Relaxed structures from a DFT study of Se on O's site in HfO2 (Pca21)

They can include metastable forms and reference structures, such as a clean host or a free molecule. Learned potentials proposed many of the starting structures, and made any amorphous part.

A periodic cell (Hf32O63Se, charge +3, atomic moments summing to 0.9 μB), relaxed in r2SCAN:
96
Lattice="10.4923 0 0 5.2462 -10.0601 0 5.2462 0 -10.1175" pbc="T T T"
Hf 8.071 -1.181 -10.111
O 11.91 -9.988 -8.884
O 19.769 -9.853 -8.898
O 9.187 -4.787 -8.87
O 14.597 -9.894 -8.825
O 11.874 -5.257 -8.813
O 17.142 -5.253 -8.847
O 14.519 -4.845 -8.848
O 11.902 -0.251 -8.85
O 16.504 -7.868 -8.315
O 13.756 -7.244 -8.327
O 11.156 -2.962 -8.259
O 5.939 -2.815 -8.348
O 8.535 -2.108 -8.255
O 13.815 -2.133 -8.32
O 8.784 -7.288 -8.174
Se 10.416 -8.183 -8.118
Hf 15.555 -6.194 -7.579
Hf 7.619 -3.808 -7.605
Hf 12.996 -3.824 -7.57
Hf 10.347 -1.245 -7.566
Hf 13.169 -8.979 -7.49
Hf 18.042 -8.989 -7.508
Hf 5.078 -1.198 -7.535
Hf 10.299 -5.728 -7.425
O 9.062 -9.882 -6.311
O 14.396 -9.92 -6.28
O 6.452 -5.22 -6.334
O 14.333 -4.855 -6.319
O 9.052 -4.689 -6.285
O 6.516 -0.214 -6.333
O 11.685 -0.18 -6.318
O 11.747 -5.102 -6.244
O 12.415 -7.87 -5.85
O 15.02 -7.242 -5.813
O 7.136 -2.86 -5.786
O 12.424 -2.804 -5.783
O 4.549 -2.188 -5.804
O 7.161 -7.886 -5.747
O 9.833 -7.047 -5.714
O 9.811 -2.149 -5.719
Hf 10.683 -8.847 -5.079
Hf 15.909 -8.883 -4.997
Hf 8.045 -6.198 -5.031
Hf 13.298 -6.2 -5.032
Hf 5.424 -3.868 -5.039
Hf 8.027 -1.211 -5.032
Hf 13.311 -1.175 -5.023
Hf 10.695 -3.776 -4.943
O 9.319 -9.859 -3.797
O 14.516 -9.885 -3.802
O 6.66 -5.238 -3.787
O 11.935 -5.206 -3.762
O 9.29 -4.836 -3.776
O 14.541 -4.848 -3.792
O 6.655 -0.175 -3.81
O 11.922 -0.186 -3.82
O 11.221 -7.872 -3.285
O 8.582 -7.202 -3.258
O 13.848 -7.217 -3.283
O 8.585 -2.207 -3.252
O 5.942 -7.949 -3.162
O 5.973 -2.862 -3.244
O 11.246 -2.86 -3.198
O 3.363 -2.169 -3.245
Hf 7.775 -8.911 -2.564
Hf 12.934 -8.881 -2.559
Hf 10.308 -1.205 -2.573
Hf 5.088 -6.204 -2.535
Hf 10.331 -6.204 -2.536
Hf 7.705 -3.889 -2.526
Hf 12.989 -3.849 -2.508
Hf 5.103 -1.17 -2.533
O 9.109 -9.869 -1.251
O 14.333 -9.913 -1.331
O 6.467 -5.234 -1.252
O 11.729 -5.234 -1.262
O 3.859 -4.852 -1.272
O 9.095 -4.848 -1.259
O 1.292 -0.309 -1.344
O 6.48 -0.193 -1.271
O 7.146 -7.895 -0.759
O 4.491 -7.21 -0.762
O 12.42 -7.89 -0.721
O 9.784 -7.214 -0.725
O 1.951 -2.895 -0.666
O 7.151 -2.88 -0.705
O 4.54 -2.171 -0.7
O 9.784 -2.176 -0.736
Hf 5.431 -8.957 -0.377
Hf 13.249 -6.16 -0.073
Hf 10.68 -8.897 -0.013
Hf 8.049 -6.216 -0.009
Hf 5.42 -3.866 -0.021
Hf 10.657 -3.862 -0.024
Hf 8.025 -1.215 -0.044

A periodic cell (Hf32O63Se), relaxed in r2SCAN:
96
Lattice="10.4923 0 0 5.2462 -10.0601 0 5.2462 0 -10.1175" pbc="T T T"
Hf 10.684 -8.888 -10.097
Hf 15.894 -8.864 -10.108
Hf 15.891 -3.829 -10.101
Hf 8.053 -1.156 -10.096
Hf 13.277 -1.155 -10.105
O 9.203 -4.797 -8.953
O 14.523 -9.868 -8.864
O 19.778 -9.862 -8.863
O 11.884 -5.195 -8.905
O 14.499 -4.818 -8.851
O 11.9 -0.17 -8.861
O 17.105 -5.236 -8.836
O 6.669 -0.185 -8.847
O 8.412 -7.26 -8.426
O 11.231 -2.821 -8.373
O 11.194 -7.923 -8.312
O 16.382 -7.908 -8.294
O 13.794 -7.191 -8.316
O 5.911 -2.859 -8.302
O 8.577 -2.165 -8.309
O 13.809 -2.135 -8.316
Hf 10.084 -6.308 -7.848
Hf 12.952 -8.864 -7.556
Hf 18.158 -8.919 -7.562
Hf 15.55 -6.191 -7.582
Hf 7.667 -3.86 -7.606
Hf 12.97 -3.825 -7.592
Hf 5.071 -1.163 -7.591
Hf 10.318 -1.172 -7.624
O 8.874 -5.017 -6.475
O 9.051 -9.936 -6.348
O 14.33 -9.879 -6.342
O 6.384 -5.232 -6.301
O 14.346 -4.827 -6.294
O 6.441 -0.201 -6.329
O 11.683 -0.204 -6.334
Se 11.548 -5.385 -6.137
O 9.64 -7.393 -5.94
O 9.751 -2.14 -5.853
O 17.603 -7.918 -5.787
O 15.05 -7.24 -5.777
O 7.171 -2.86 -5.794
O 4.546 -2.191 -5.799
O 12.499 -8.011 -5.665
O 12.376 -2.79 -5.733
Hf 10.661 -8.872 -5.086
Hf 15.917 -8.931 -5.062
Hf 8.032 -6.247 -5.1
Hf 5.431 -3.86 -5.059
Hf 8.016 -1.154 -5.096
Hf 13.321 -1.177 -5.05
Hf 13.464 -6.283 -4.89
Hf 10.582 -3.53 -4.741
O 9.311 -9.867 -3.797
O 14.504 -9.876 -3.797
O 6.73 -5.232 -3.785
O 9.329 -4.882 -3.828
O 14.664 -4.906 -3.76
O 6.666 -0.236 -3.78
O 11.914 -0.191 -3.793
O 12.044 -5.154 -3.58
O 8.749 -2.285 -3.402
O 5.977 -7.907 -3.252
O 11.227 -7.86 -3.299
O 8.63 -7.221 -3.271
O 6.016 -2.844 -3.256
O 3.399 -2.192 -3.278
O 13.896 -7.237 -3.108
O 11.29 -2.75 -3.053
Hf 7.723 -3.864 -2.555
Hf 7.737 -8.872 -2.539
Hf 12.906 -8.909 -2.534
Hf 5.168 -6.228 -2.463
Hf 10.37 -6.187 -2.526
Hf 5.099 -1.173 -2.534
Hf 10.317 -1.07 -2.47
Hf 13.03 -3.817 -2.435
O 9.091 -9.862 -1.269
O 14.323 -9.839 -1.266
O 6.498 -5.187 -1.272
O 3.869 -4.867 -1.284
O 9.097 -4.821 -1.281
O 1.234 -0.173 -1.253
O 6.457 -0.175 -1.26
O 11.686 -5.191 -1.194
O 7.158 -7.852 -0.755
O 12.367 -7.87 -0.776
O 7.183 -2.82 -0.774
O 9.786 -7.185 -0.727
O 4.533 -2.177 -0.749
O 9.78 -2.131 -0.718
O 4.575 -7.152 -0.593
O 1.943 -2.869 -0.625
Hf 13.205 -6.179 -0.066
Hf 8.045 -6.18 0
Hf 5.444 -3.835 -0.008

A periodic cell (Hf32O63Se, charge +2), relaxed in r2SCAN:
96
Lattice="10.4923 0 0 5.2462 -10.0601 0 5.2462 0 -10.1175" pbc="T T T"
Hf 10.694 -8.873 -10.086
Hf 15.884 -8.863 -10.105
Hf 13.294 -6.175 -10.105
Hf 15.893 -3.828 -10.107
Hf 8.036 -1.157 -10.095
O 9.165 -4.734 -8.993
O 14.507 -9.867 -8.874
O 19.758 -9.861 -8.865
O 6.653 -0.174 -8.853
O 11.878 -0.18 -8.878
O 11.859 -5.193 -8.827
O 17.083 -5.244 -8.819
O 14.486 -4.797 -8.843
O 8.435 -7.258 -8.408
O 11.206 -2.836 -8.367
O 11.192 -7.928 -8.278
O 16.378 -7.91 -8.272
O 13.791 -7.212 -8.335
O 5.903 -2.832 -8.327
O 8.56 -2.149 -8.303
O 13.799 -2.125 -8.331
Hf 10.102 -6.25 -8.019
Hf 12.971 -8.886 -7.57
Hf 18.153 -8.925 -7.605
Hf 15.499 -6.197 -7.562
Hf 7.624 -3.837 -7.605
Hf 12.957 -3.761 -7.628
Hf 10.306 -1.168 -7.635
Hf 5.083 -1.141 -7.622
O 8.786 -5.114 -6.549
O 14.379 -9.884 -6.352
O 9.124 -9.831 -6.324
O 6.245 -5.162 -6.261
O 14.024 -4.995 -6.325
O 6.473 -0.252 -6.332
O 11.743 -0.241 -6.337
Se 11.262 -5.698 -5.907
O 4.472 -2.23 -5.885
O 9.748 -2.165 -5.877
O 7.234 -7.904 -5.798
O 10.003 -7.069 -5.785
O 7.168 -2.864 -5.767
O 12.306 -2.948 -5.76
O 12.553 -8.081 -5.655
O 15.088 -7.255 -5.74
Hf 15.963 -8.94 -5.064
Hf 7.943 -6.184 -5.053
Hf 8.057 -1.158 -5.112
Hf 13.315 -1.196 -5.087
Hf 10.739 -8.972 -5.043
Hf 5.41 -3.786 -4.984
Hf 13.458 -6.367 -4.835
Hf 10.54 -3.491 -4.658
O 9.312 -9.906 -3.814
O 14.526 -9.874 -3.806
O 9.306 -4.885 -3.82
O 14.685 -4.942 -3.781
O 6.668 -0.221 -3.798
O 11.944 -0.192 -3.8
O 6.731 -5.201 -3.742
O 12.054 -5.121 -3.597
O 8.815 -2.312 -3.439
O 3.441 -2.242 -3.366
O 5.999 -7.892 -3.274
O 11.269 -7.848 -3.307
O 8.649 -7.234 -3.306
O 6.048 -2.812 -3.246
O 13.927 -7.239 -3.032
O 11.332 -2.709 -3.037
Hf 7.744 -8.862 -2.542
Hf 12.921 -8.907 -2.511
Hf 10.358 -6.204 -2.513
Hf 7.741 -3.842 -2.52
Hf 5.088 -1.162 -2.522
Hf 10.339 -1.041 -2.453
Hf 5.19 -6.222 -2.432
Hf 13.049 -3.816 -2.437
O 9.097 -9.863 -1.28
O 14.345 -9.81 -1.261
O 3.878 -4.87 -1.301
O 9.105 -4.821 -1.275
O 1.249 -0.158 -1.25
O 6.468 -0.173 -1.274
O 6.512 -5.169 -1.232
O 11.685 -5.196 -1.205
O 12.368 -7.879 -0.75
O 7.145 -7.829 -0.77
O 7.177 -2.804 -0.761
O 4.508 -2.178 -0.779
O 9.771 -7.186 -0.735
O 9.767 -2.129 -0.736
O 1.943 -2.872 -0.631
O 4.602 -7.093 -0.491
Hf 13.175 -6.163 -0.068
Hf 5.427 -3.808 -0.03
Hf 8.032 -1.131 -0.01

A periodic cell (Hf32O63Se, charge +4), relaxed in r2SCAN:
96
Lattice="10.4923 0 0 5.2462 -10.0601 0 5.2462 0 -10.1175" pbc="T T T"
Hf 15.894 -8.875 -10.096
Hf 13.334 -6.187 -10.112
Hf 15.883 -3.814 -10.109
O 9.138 -4.685 -9.019
O 14.498 -9.868 -8.871
O 6.652 -0.235 -8.88
O 11.888 -0.168 -8.866
O 19.766 -9.852 -8.848
O 11.892 -5.178 -8.791
O 17.075 -5.227 -8.849
O 14.509 -4.808 -8.836
Hf 10.168 -6.362 -8.449
O 11.236 -2.805 -8.365
O 11.216 -8.036 -8.33
O 16.368 -7.916 -8.252
O 8.39 -7.184 -8.321
O 13.805 -7.207 -8.336
O 5.967 -2.847 -8.301
O 8.584 -2.145 -8.288
O 13.855 -2.13 -8.343
Hf 12.993 -8.921 -7.669
Hf 18.149 -8.907 -7.57
Hf 7.689 -3.851 -7.617
Hf 13.003 -3.747 -7.637
Hf 10.323 -1.153 -7.616
Hf 5.096 -1.149 -7.603
Hf 15.513 -6.21 -7.549
O 9.18 -4.994 -6.376
O 9.098 -9.886 -6.301
O 14.325 -9.797 -6.323
O 6.407 -5.187 -6.285
O 14.08 -4.969 -6.328
O 11.725 -0.219 -6.327
O 6.508 -0.139 -6.326
Se 11.01 -6.202 -6.124
O 4.503 -2.225 -5.853
O 12.259 -7.595 -5.848
O 12.309 -2.987 -5.799
O 7.216 -2.86 -5.789
O 9.795 -2.098 -5.831
O 7.194 -7.894 -5.747
O 15.045 -7.229 -5.702
O 9.774 -7.269 -5.517
Hf 8.081 -1.151 -5.097
Hf 13.267 -1.232 -5.077
Hf 10.651 -9.085 -4.97
Hf 15.951 -8.916 -5.036
Hf 7.953 -6.178 -5.018
Hf 5.486 -3.771 -5.01
Hf 13.53 -6.208 -4.766
Hf 10.55 -3.58 -4.754
O 9.277 -9.93 -3.784
O 14.5 -9.857 -3.792
O 12.026 -5.096 -3.773
O 9.32 -4.9 -3.793
O 14.714 -4.882 -3.773
O 6.669 -0.214 -3.798
O 11.921 -0.193 -3.803
O 6.726 -5.201 -3.713
O 8.773 -2.297 -3.422
O 11.269 -7.873 -3.305
O 6.051 -2.808 -3.265
O 3.411 -2.229 -3.335
O 5.956 -7.904 -3.21
O 8.571 -7.207 -3.209
O 11.294 -2.747 -3.137
O 13.919 -7.194 -3.022
Hf 7.716 -8.88 -2.511
Hf 12.928 -8.896 -2.494
Hf 10.318 -6.241 -2.518
Hf 7.758 -3.824 -2.496
Hf 13.02 -3.813 -2.47
Hf 5.091 -1.179 -2.502
Hf 10.329 -1.081 -2.502
Hf 5.214 -6.194 -2.407
O 9.106 -9.864 -1.263
O 14.372 -9.801 -1.26
O 11.665 -5.186 -1.283
O 3.841 -4.897 -1.328
O 9.105 -4.817 -1.257
O 1.265 -0.214 -1.274
O 6.482 -0.168 -1.272
O 6.506 -5.155 -1.188
O 7.176 -2.779 -0.762
O 4.508 -2.178 -0.783
O 7.136 -7.855 -0.735
O 12.386 -7.876 -0.734
O 9.789 -7.187 -0.721
O 1.935 -2.888 -0.67
O 9.774 -2.123 -0.746
O 4.633 -7.057 -0.351
Hf 13.09 -6.125 -0.096
Hf 5.466 -8.974 -0.011
Hf 5.449 -3.745 -0.013
Hf 2.798 -1.191 0.001
Hf 8.047 -1.111 0.001

A periodic cell (Hf32O63Se, charge -2), relaxed in r2SCAN:
96
Lattice="10.4923 0 0 5.2462 -10.0601 0 5.2462 0 -10.1175" pbc="T T T"
Hf 13.321 -6.182 -10.107
Hf 15.932 -3.803 -10.078
O 14.525 -9.857 -8.883
O 19.794 -9.876 -8.861
O 11.936 -5.188 -8.89
O 9.28 -4.813 -8.931
O 6.677 -0.191 -8.873
O 11.911 -0.17 -8.891
O 17.171 -5.207 -8.777
O 14.543 -4.829 -8.842
O 8.571 -2.154 -8.451
O 8.445 -7.304 -8.44
O 11.258 -2.809 -8.415
O 11.207 -7.938 -8.313
O 16.395 -7.898 -8.305
O 13.809 -7.198 -8.309
O 5.938 -2.852 -8.264
O 13.824 -2.144 -8.316
Hf 10.095 -6.33 -7.803
Hf 10.292 -1.202 -7.675
Hf 12.951 -8.879 -7.567
Hf 18.155 -8.942 -7.579
Hf 15.571 -6.193 -7.552
Hf 12.97 -3.83 -7.599
Hf 5.082 -1.162 -7.581
Hf 7.73 -3.766 -7.509
O 8.757 -5.19 -6.546
O 9.052 -9.933 -6.355
O 14.372 -9.915 -6.355
O 6.46 -0.19 -6.354
O 11.683 -0.239 -6.373
O 6.329 -5.22 -6.252
O 14.301 -4.84 -6.291
O 9.497 -2.466 -6.203
Se 11.442 -5.254 -6.079
O 9.654 -7.419 -5.909
O 17.588 -7.943 -5.806
O 15.038 -7.265 -5.764
O 4.509 -2.187 -5.798
O 12.49 -7.982 -5.7
O 7.107 -2.846 -5.732
O 12.329 -2.737 -5.725
Hf 15.899 -9.011 -5.057
Hf 10.688 -8.898 -5.086
Hf 7.987 -6.284 -5.084
Hf 13.296 -1.149 -5.051
Hf 5.399 -3.845 -5.04
Hf 8.162 -1.173 -5.038
Hf 13.433 -6.287 -4.898
Hf 10.512 -3.281 -4.679
O 9.324 -9.854 -3.803
O 14.404 -9.7 -3.751
O 6.697 -5.25 -3.775
O 14.628 -4.885 -3.755
O 9.309 -4.832 -3.849
O 6.661 -0.252 -3.793
O 11.984 -0.096 -3.773
O 12.05 -5.202 -3.537
O 8.693 -2.303 -3.362
O 11.226 -7.852 -3.302
O 8.64 -7.185 -3.26
O 3.377 -2.177 -3.278
O 5.985 -7.884 -3.237
O 5.985 -2.878 -3.223
O 13.868 -7.192 -3.089
O 11.291 -2.809 -2.889
Hf 10.385 -6.138 -2.553
Hf 7.719 -3.909 -2.556
Hf 5.114 -1.17 -2.559
Hf 10.334 -1.051 -2.592
Hf 12.898 -8.897 -2.525
Hf 7.759 -8.829 -2.517
Hf 5.138 -6.231 -2.473
Hf 13.029 -3.83 -2.427
O 9.127 -9.847 -1.29
O 14.334 -9.837 -1.262
O 6.504 -5.213 -1.262
O 3.878 -4.86 -1.259
O 9.114 -4.819 -1.279
O 1.256 -0.164 -1.282
O 6.471 -0.176 -1.274
O 11.693 -5.208 -1.151
O 7.202 -2.835 -0.78
O 4.558 -2.173 -0.777
O 7.181 -7.86 -0.717
O 12.381 -7.861 -0.745
O 9.795 -7.188 -0.742
O 9.803 -2.132 -0.698
O 4.585 -7.165 -0.61
O 1.981 -2.887 -0.599
Hf 5.436 -8.909 -0.004
Hf 10.669 -8.857 -0.005
Hf 13.224 -6.162 -0.024
Hf 5.454 -3.841 -0.02
Hf 8.072 -1.178 -0.01
Hf 2.805 -1.141 -0.043

A periodic cell (Hf32O63Se, charge -4), relaxed in r2SCAN:
96
Lattice="10.4923 0 0 5.2462 -10.0601 0 5.2462 0 -10.1175" pbc="T T T"
Hf 10.733 -8.896 -10.103
Hf 15.906 -8.883 -10.092
Hf 8.08 -1.188 -10.094
O 11.888 -5.184 -8.984
O 14.482 -4.843 -8.991
O 19.794 -9.851 -8.861
O 17.125 -5.221 -8.905
O 9.204 -4.8 -8.948
O 6.687 -0.197 -8.854
O 11.905 -0.176 -8.873
O 14.547 -9.908 -8.834
O 13.794 -7.214 -8.447
O 11.183 -7.98 -8.266
O 16.356 -7.923 -8.253
O 8.39 -7.207 -8.297
O 5.949 -2.848 -8.337
O 11.215 -2.831 -8.337
O 8.573 -2.193 -8.293
O 13.844 -2.1 -8.349
Hf 10.13 -6.316 -7.857
Hf 13.016 -3.8 -7.701
Hf 12.987 -8.87 -7.563
Hf 15.473 -6.165 -7.601
Hf 7.693 -3.901 -7.624
Hf 5.079 -1.161 -7.593
Hf 18.066 -8.899 -7.496
Hf 10.344 -1.16 -7.541
O 14.633 -4.479 -6.589
O 6.512 -5.299 -6.364
O 9.086 -4.888 -6.42
O 6.465 -0.301 -6.355
O 11.796 -0.324 -6.375
O 9.078 -9.869 -6.34
O 14.32 -9.911 -6.302
Se 11.93 -5.602 -6.286
O 14.805 -7.154 -5.989
O 9.655 -7.33 -5.882
O 12.402 -8.146 -5.774
O 7.178 -2.906 -5.78
O 12.436 -2.857 -5.78
O 9.774 -2.193 -5.79
O 17.497 -7.9 -5.674
O 4.578 -2.078 -5.703
Hf 10.671 -8.935 -5.124
Hf 8.041 -6.226 -5.135
Hf 5.398 -3.89 -5.12
Hf 8.034 -1.182 -5.062
Hf 13.266 -1.147 -5.069
Hf 10.673 -3.788 -5
Hf 15.643 -8.557 -4.722
Hf 13.356 -6.691 -4.468
O 6.654 -5.236 -3.855
O 9.262 -4.858 -3.876
O 14.477 -4.835 -3.857
O 9.304 -9.846 -3.78
O 6.636 -0.223 -3.812
O 11.925 -0.17 -3.768
O 14.538 -10.009 -3.727
O 11.867 -5.153 -3.649
O 11.328 -7.777 -3.384
O 8.579 -7.208 -3.264
O 8.606 -2.223 -3.261
O 5.943 -2.879 -3.223
O 11.23 -2.822 -3.24
O 3.331 -2.143 -3.219
O 5.922 -8.004 -2.857
Hf 10.336 -6.165 -2.581
Hf 7.687 -3.876 -2.588
Hf 7.744 -8.919 -2.513
Hf 13.029 -8.867 -2.529
Hf 5.049 -6.188 -2.51
Hf 13.003 -3.861 -2.54
Hf 5.102 -1.169 -2.55
Hf 10.384 -1.166 -2.508
O 13.595 -6.854 -2.324
O 9.131 -4.811 -1.36
O 9.12 -9.871 -1.252
O 6.545 -5.209 -1.334
O 3.946 -4.708 -1.29
O 6.48 -0.207 -1.288
O 14.416 -9.813 -1.241
O 11.711 -5.204 -1.244
O 1.289 -0.245 -1.241
O 9.834 -7.196 -0.796
O 7.253 -7.946 -0.651
O 1.948 -2.862 -0.709
O 7.207 -2.838 -0.732
O 4.581 -2.128 -0.7
O 9.807 -2.144 -0.714
O 12.399 -8.007 -0.549
O 4.687 -7.062 -0.348
Hf 8.052 -6.19 -0.087
Hf 13.265 -6.234 -0.149
Hf 5.457 -3.844 -0.041
Hf 10.691 -3.847 -0.019
Hf 8.061 -1.108 -0.018

A periodic cell (Hf32O63Se, charge -3, atomic moments summing to 0.8 μB), relaxed in r2SCAN:
96
Lattice="10.4923 0 0 5.2462 -10.0601 0 5.2462 0 -10.1175" pbc="T T T"
Hf 10.73 -8.9 -10.092
Hf 15.894 -8.881 -10.079
Hf 8.074 -1.188 -10.096
O 11.887 -5.183 -8.983
O 9.201 -4.801 -8.951
O 14.484 -4.844 -8.988
O 19.791 -9.85 -8.855
O 17.122 -5.223 -8.902
O 6.688 -0.193 -8.854
O 11.902 -0.182 -8.873
O 14.538 -9.903 -8.825
O 13.802 -7.215 -8.429
O 11.195 -7.977 -8.255
O 8.396 -7.209 -8.303
O 5.953 -2.846 -8.341
O 11.217 -2.832 -8.34
O 8.575 -2.19 -8.294
O 13.847 -2.1 -8.348
O 16.357 -7.923 -8.245
Hf 10.131 -6.314 -7.858
Hf 13.021 -3.801 -7.705
Hf 12.99 -8.877 -7.563
Hf 15.489 -6.153 -7.604
Hf 7.696 -3.899 -7.624
Hf 5.082 -1.165 -7.588
Hf 18.079 -8.904 -7.512
Hf 10.345 -1.167 -7.547
O 14.634 -4.485 -6.584
O 6.523 -5.296 -6.362
O 9.097 -4.883 -6.419
O 6.468 -0.287 -6.353
O 11.77 -0.29 -6.361
O 9.073 -9.874 -6.338
O 14.336 -9.896 -6.293
Se 11.936 -5.6 -6.29
O 9.668 -7.329 -5.882
O 14.848 -7.129 -5.942
O 7.176 -2.904 -5.779
O 12.429 -2.848 -5.793
O 9.771 -2.185 -5.788
O 12.438 -8.156 -5.728
O 17.518 -7.903 -5.674
O 4.581 -2.08 -5.705
Hf 10.664 -8.937 -5.118
Hf 8.055 -6.222 -5.133
Hf 5.402 -3.894 -5.122
Hf 8.028 -1.183 -5.058
Hf 13.266 -1.152 -5.072
Hf 10.67 -3.784 -5.005
Hf 15.688 -8.62 -4.808
Hf 13.318 -6.697 -4.464
O 6.649 -5.251 -3.851
O 9.263 -4.852 -3.872
O 14.486 -4.893 -3.864
O 9.302 -9.848 -3.778
O 6.634 -0.218 -3.802
O 11.918 -0.167 -3.777
O 14.524 -9.978 -3.735
O 11.873 -5.159 -3.651
O 11.339 -7.767 -3.387
O 8.596 -7.21 -3.265
O 8.598 -2.213 -3.26
O 5.936 -2.886 -3.226
O 11.226 -2.82 -3.242
O 3.332 -2.154 -3.232
O 5.933 -7.975 -2.943
Hf 10.327 -6.16 -2.57
Hf 7.683 -3.875 -2.589
Hf 7.742 -8.914 -2.519
Hf 12.999 -8.89 -2.486
Hf 5.061 -6.194 -2.492
Hf 12.996 -3.857 -2.537
Hf 5.096 -1.176 -2.549
Hf 10.372 -1.162 -2.515
O 13.605 -6.882 -2.326
O 9.117 -4.815 -1.355
O 6.526 -5.209 -1.333
O 3.939 -4.715 -1.295
O 6.481 -0.195 -1.292
O 9.112 -9.868 -1.25
O 14.405 -9.811 -1.239
O 11.708 -5.203 -1.244
O 1.274 -0.233 -1.249
O 9.829 -7.196 -0.787
O 7.234 -7.935 -0.672
O 1.947 -2.861 -0.717
O 7.203 -2.839 -0.735
O 4.579 -2.124 -0.703
O 9.806 -2.141 -0.719
O 12.391 -8.005 -0.548
O 4.689 -7.064 -0.357
Hf 8.048 -6.192 -0.076
Hf 13.263 -6.23 -0.146
Hf 5.45 -3.84 -0.037
Hf 10.689 -3.844 -0.019
Hf 8.061 -1.121 -0.012

A periodic cell (Hf32O63Se, charge -1, atomic moments summing to 0.7 μB), relaxed in r2SCAN:
96
Lattice="10.4923 0 0 5.2462 -10.0601 0 5.2462 0 -10.1175" pbc="T T T"
Hf 10.687 -8.907 -10.113
Hf 15.914 -3.818 -10.109
Hf 8.057 -1.155 -10.115
O 14.521 -9.86 -8.874
O 19.786 -9.87 -8.868
O 11.91 -5.195 -8.896
O 9.238 -4.808 -8.946
O 14.517 -4.819 -8.856
O 6.671 -0.192 -8.851
O 11.907 -0.167 -8.874
O 17.129 -5.239 -8.812
O 8.436 -7.289 -8.436
O 11.242 -2.812 -8.399
O 8.568 -2.159 -8.357
O 11.194 -7.931 -8.314
O 16.386 -7.901 -8.302
O 13.799 -7.191 -8.318
O 5.901 -2.863 -8.289
O 13.803 -2.129 -8.306
Hf 10.092 -6.314 -7.816
Hf 12.948 -8.861 -7.569
Hf 18.152 -8.93 -7.572
Hf 15.553 -6.189 -7.576
Hf 7.671 -3.837 -7.598
Hf 12.965 -3.825 -7.6
Hf 5.066 -1.168 -7.591
Hf 10.302 -1.187 -7.643
O 8.784 -5.117 -6.532
O 9.049 -9.926 -6.354
O 14.332 -9.883 -6.348
O 6.338 -5.22 -6.284
O 14.305 -4.832 -6.297
O 6.446 -0.199 -6.334
O 11.662 -0.208 -6.335
Se 11.44 -5.259 -6.092
O 9.637 -2.245 -6.007
O 9.649 -7.398 -5.923
O 17.595 -7.916 -5.803
O 15.038 -7.24 -5.774
O 7.134 -2.853 -5.797
O 4.528 -2.183 -5.796
O 12.481 -7.976 -5.697
O 12.352 -2.749 -5.694
Hf 10.671 -8.873 -5.084
Hf 15.906 -8.93 -5.061
Hf 8.012 -6.257 -5.09
Hf 5.407 -3.852 -5.058
Hf 8.03 -1.156 -5.111
Hf 13.309 -1.151 -5.045
Hf 13.429 -6.271 -4.9
Hf 10.553 -3.344 -4.625
O 9.327 -9.86 -3.796
O 14.469 -9.825 -3.808
O 6.711 -5.237 -3.787
O 9.319 -4.859 -3.84
O 14.646 -4.892 -3.761
O 6.67 -0.246 -3.786
O 11.959 -0.134 -3.777
O 12.056 -5.182 -3.552
O 8.744 -2.311 -3.438
O 5.987 -7.895 -3.25
O 11.237 -7.858 -3.303
O 8.64 -7.207 -3.267
O 6.012 -2.854 -3.256
O 3.383 -2.181 -3.266
O 13.892 -7.227 -3.119
O 11.29 -2.851 -2.824
Hf 7.729 -3.887 -2.569
Hf 7.757 -8.852 -2.519
Hf 12.923 -8.913 -2.54
Hf 5.155 -6.23 -2.476
Hf 10.386 -6.164 -2.544
Hf 5.107 -1.176 -2.543
Hf 10.35 -1.077 -2.527
Hf 13.05 -3.835 -2.411
O 9.12 -9.859 -1.276
O 14.337 -9.842 -1.278
O 6.511 -5.205 -1.274
O 3.893 -4.881 -1.267
O 9.115 -4.819 -1.288
O 1.265 -0.178 -1.258
O 6.472 -0.182 -1.271
O 11.703 -5.223 -1.168
O 12.384 -7.881 -0.766
O 7.196 -2.829 -0.791
O 4.55 -2.183 -0.763
O 7.175 -7.86 -0.732
O 9.795 -7.187 -0.736
O 9.787 -2.13 -0.695
O 4.582 -7.173 -0.618
O 1.994 -2.909 -0.556
Hf 10.662 -8.864 -0.002
Hf 8.063 -6.18 -0.003
Hf 13.223 -6.188 -0.05
Hf 5.458 -3.845 -0.014
Hf 8.052 -1.167 -0.002
